Crystal record: Sr2Hg (I4/mmm)

This crystal was modelled from Ba2Hg (I4/mmm) by replacing Ba by Sr.

How was it computed?
Quantum ESPRESSO relaxed the cell in PBEsol, with GBRV 1.5 ultrasoft PBEsol pseudopotentials, cutoffs of 45 Ry for the orbitals and 360 Ry for the density, and Gaussian smearing of 0.1 eV. A copy was also relaxed with the machine-learned potential PET-OMAD-S and LDA (GPAW).

Computing times, on virtual CPUs of a shared Intel Xeon server
Method | k-points | One run
PBEsol (Quantum ESPRESSO) | 9×9×9 | 1.9 min on 1 CPU
LDA (GPAW) | 9×9×9 | not given
LAK (VASP) | 9×9×9 | not given
PET-OMAD-S | n/a | under 1 s on 1 CPU
One run is the wall time to compute the 3-atom cell from scratch, at fixed geometry with those k-points, plus any analysis of its bands, orbitals and charges, which differs between methods.

PBEsol: The thermal expansion follows from the elastic constants, which in this metal change too much with the k-mesh or smearing. The density of states is a broadened average over interpolated bands, and can be 20% or more from the value at the Fermi level itself.

Where are the atoms?
The crystal is tetragonal (I4/mmm). Its primitive cell in fractional coordinates:
a, b, c = 3.971, 3.971, 7.565 Å; α, β, γ = 105.22°, 74.78°, 90°
Sr 0.3672 0.6328 0.2656
Sr 0.6328 0.3672 0.7344
Hg 0 0 0

What is known of its stability?
At 0 K, PBEsol finds no imaginary vibration at the zone centre.

What does the calculation predict?
Formation energy (eV/atom): PBEsol gives −0.419, PET-OMAD-S gives −0.402, LDA gives −0.450
Volume per atom (Å³): PBEsol gives 36.91, PET-OMAD-S gives 37.09, LDA gives 35.26
Bulk modulus (GPa): PBEsol gives 22, PET-OMAD-S gives 21, LDA gives 25
Density of states at E_F (states/eV per atom): PBEsol gives 0.79, LDA gives 0.74
Shear modulus (GPa): PBEsol gives 14, PET-OMAD-S gives 14, LDA gives 15
Debye temperature from elasticity (K): PBEsol gives 158, PET-OMAD-S gives 154, LDA gives 162
Highest phonon at Γ (cm⁻¹): PBEsol gives 118, PET-OMAD-S gives 115, LDA gives 123

It has no band gap in PBEsol.